Ag2CuInS4 (Aem2)

Ag2CuInS4 was built from Ag2CuInS4 (I-4) by rearranging the Cu and Ag atoms into a pattern of space group Aem2.

We optimised the atoms and lattice with plane-wave r2SCAN in VASP, keeping the symmetry. We then ran the hybrid HSE06 (VASP) on the result. For comparison we relaxed it with PBEsol (VASP).

Computing times, on virtual CPUs of a shared AMD EPYC server
Method | k-points | One run
r2SCAN (VASP) | 5×5×4 | not given
r2SCAN (GPAW) | 5×5×4 | 14 min on 8 CPUs
PBEsol (VASP) | 5×5×4 | not given
HSE06 (VASP) | 6×6×4 | not given
PBEsol+DMFT (w2dynamics) | 6×6×4 | not given
One run is the wall time to compute the 16-atom cell from scratch, at fixed geometry with those k-points, plus any analysis of its bands, orbitals and charges, which differs between methods. HSE06 (VASP) takes its exact exchange from every second k-point along each axis. DMFT's k-points and times are for primitive cells, which can have fewer atoms, and one run covers its bands and all the iterations of its loop.

The formation energy's elemental references include the S8 molecule. HSE06 tends to make a metal's bands too wide and its moments too large, so a GGA is often nearer to measurement. The density of states is a broadened average over interpolated bands, and can be 20% or more from the value at the Fermi level itself. The k-mesh alone can make changes of about 3% in the density of states, so its trend here is hardly resolved.

Property | Method and value
Formation energy (eV/atom) | r2SCAN gives −0.309, PBEsol gives −0.220
Volume per atom (Å³) | r2SCAN gives 21.95, PBEsol gives 21.31
Density of states within 0.4 eV of E_F (states/eV per atom) | r2SCAN gives 0.64, HSE06 gives 0.50, PBEsol gives 0.61

It has no band gap in r2SCAN, and the states at the Fermi level are mainly S p, Ag d and Cu d. It has none in HSE06 either. Dynamical mean-field theory (PBEsol+DMFT in w2dynamics; U = 9.4 eV and J = 0.98 eV on Cu d; a static U of 3 eV on S p) describes the paramagnet at 600 K. Such results depend on U and J, and some true Mott insulators stay metals. The paramagnet is a Fermi liquid. It has a mass enhancement of 1.0 and no large unscreened d moment.

At 0 K, the machine-learned potential PET-OMat-S finds no imaginary vibration in a supercell of 64 atoms. In r2SCAN another ordering, of space group Fmm2, lies 7 meV/atom lower.

The crystal is orthorhombic (Aem2). Its primitive cell in POSCAR format:
Ag2CuInS4
1.0
-2.7886 2.7886 5.5675
2.7886 -2.7886 5.5675
5.6548 5.6548 0
S Cu Ag In
8 2 4 2
Direct
0.3725 0.8394 0.997
0.8971 0.364 0.5053
0.9014 0.8663 0.2302
0.4014 0.3663 0.7698
0.3971 0.864 0.4947
0.8725 0.3394 0.003
0.3994 0.3683 0.2302
0.8994 0.8683 0.7698
0.5184 0.4853 0
0.0184 0.9853 0
0.0118 0.9787 0.5
0.5118 0.4787 0.5
0.015 0.4819 0.2461
0.515 0.9819 0.7539
0.5169 0.9837 0.2353
0.0169 0.4837 0.7647